Relaxed structures: W2GeSi3

Biaxial strain was applied to W2GeSi3 in the (001) plane. Positive strain is tensile. Indices refer to the conventional cell of the ordered crystal (Cm). On the tetragonal axes of the simpler crystal in which Si and Ge aren't told apart, (001) is of the type {101}. The atoms and the rest of the lattice relaxed, so that the only stress is the imposed one.

W2GeSi3 (Cm), -1.2% biaxial strain in the (001) plane, relaxed in PBE (GPAW):
{"group": "Cm", "cell": {"a": 8.509, "b": 3.22, "c": 6.549, "beta": 111.91}, "sites": [["Ge", "2a", 0.3333, 0, 0.1658], ["Si", "2a", 0.1639, 0.5, 0.8266], ["Si", "2a", 0.165, 0.5, 0.3378], ["Si", "2a", 0.3354, 0, 0.6693], ["W", "2a", 0.0004, 0, 0.9961], ["W", "2a", 0.0021, 0, 0.5045]]}

W2GeSi3 (Cm), -2.4% biaxial strain in the (001) plane, relaxed in PBE (GPAW):
{"group": "Cm", "cell": {"a": 8.406, "b": 3.181, "c": 6.578, "beta": 111.58}, "sites": [["Ge", "2a", 0.1668, 0.5, 0.8338], ["Si", "2a", 0.165, 0.5, 0.3306], ["Si", "2a", 0.3347, 0, 0.6621], ["Si", "2a", 0.3357, 0, 0.1736], ["W", "2a", 0.4981, 0.5, 0.4955], ["W", "2a", 0.4997, 0.5, 0.0044]]}

W2GeSi3 (Cm), -3.6% biaxial strain in the (001) plane, relaxed in PBE (GPAW):
{"group": "Cm", "cell": {"a": 8.302, "b": 3.142, "c": 6.613, "beta": 111.25}, "sites": [["Ge", "2a", 0.1667, 0.5, 0.8332], ["Si", "2a", 0.1652, 0.5, 0.3304], ["Si", "2a", 0.3345, 0, 0.6622], ["Si", "2a", 0.3354, 0, 0.1739], ["W", "2a", 0.4983, 0.5, 0.4953], ["W", "2a", 0.4998, 0.5, 0.0049]]}

W2GeSi3 (Cm), -3.6% biaxial strain in the (001) plane, other dimensions held, relaxed in PBE (GPAW):
{"group": "Cm", "cell": {"a": 8.302, "b": 3.142, "c": 6.492, "beta": 111.5}, "sites": [["Ge", "2a", 0.1672, 0.5, 0.8338], ["Si", "2a", 0.1655, 0.5, 0.3309], ["Si", "2a", 0.3342, 0, 0.6622], ["Si", "2a", 0.3351, 0, 0.1732], ["W", "2a", 0.4983, 0.5, 0.4957], ["W", "2a", 0.4997, 0.5, 0.0042]]}
